Relaxed structures: Ba2ZrTiO6

In Ba2ZrTiO6, every Zr atom was replaced by Nb or Sn. Each began in the structure of Ba2ZrTiO6, and the atoms and the lattice relaxed within its symmetry.

Ba2ZrTiO6 (Amm2), relaxed in revPBE (SIESTA):
{"group": "Amm2", "cell": {"a": 8.204, "b": 5.968, "c": 6.02}, "sites": [["Ba", "4c", 0.2571, 0, 0.006], ["O", "4c", 0.2607, 0, 0.4811], ["O", "4d", 0, 0.2497, 0.7417], ["O", "4e", 0.5, 0.2365, 0.7277], ["Ti", "2b", 0.5, 0, 0.5323], ["Zr", "2a", 0, 0, 0.4967]]}

Ba2NbTiO6 (P4/mmm), relaxed in revPBE (SIESTA):
{"group": "P4/mmm", "cell": {"a": 4.104, "c": 8.206}, "sites": [["Ba", "2h", 0.5, 0.5, 0.26], ["Nb", "1a", 0, 0, 0], ["O", "2e", 0, 0.5, 0.5], ["O", "2f", 0, 0.5, 0], ["O", "2g", 0, 0, 0.2494], ["Ti", "1b", 0, 0, 0.5]]}

Ba2SnTiO6 (Amm2), relaxed in revPBE (SIESTA):
{"group": "Amm2", "cell": {"a": 8.179, "b": 5.952, "c": 6.005}, "sites": [["Ba", "4c", 0.2541, 0, 0.0042], ["O", "4c", 0.2601, 0, 0.4817], ["O", "4d", 0, 0.2492, 0.7438], ["O", "4e", 0.5, 0.2368, 0.7278], ["Sn", "2a", 0, 0, 0.4949], ["Ti", "2b", 0.5, 0, 0.5322]]}
